Relaxed structures: PbSe

One point defect at a time was put into PbSe: Se vacancy; Pb vacancy; Li interstitial. The perfect cell has 32 atoms. Its lattice was held, and the atoms relaxed.

A neutral Se vacancy in PbSe (Fm-3m), 32-atom cell, spin-polarized, relaxed in PBE (VASP):
{"group": "Im-3m", "cell": {"a": 12.433}, "sites": [["Pb", "8c", 0.25, 0.25, 0.25], ["Pb", "12d", 0, 0.25, 0.5], ["Pb", "12e", 0, 0, 0.252], ["Se", "6b", 0, 0, 0.5], ["Se", "24h", 0, 0.2498, 0.2498]]}

A neutral Li interstitial in PbSe (Fm-3m), 32-atom cell, relaxed in PBE (VASP):
{"group": "I-43m", "cell": {"a": 12.433}, "sites": [["Li", "2a", 0, 0, 0], ["Pb", "8c", 0.1395, 0.1395, 0.1395], ["Pb", "24g", 0.1219, 0.1219, 0.63], ["Se", "8c", 0.1209, 0.1209, 0.8791], ["Se", "24g", 0.1205, 0.3726, 0.6274]]}
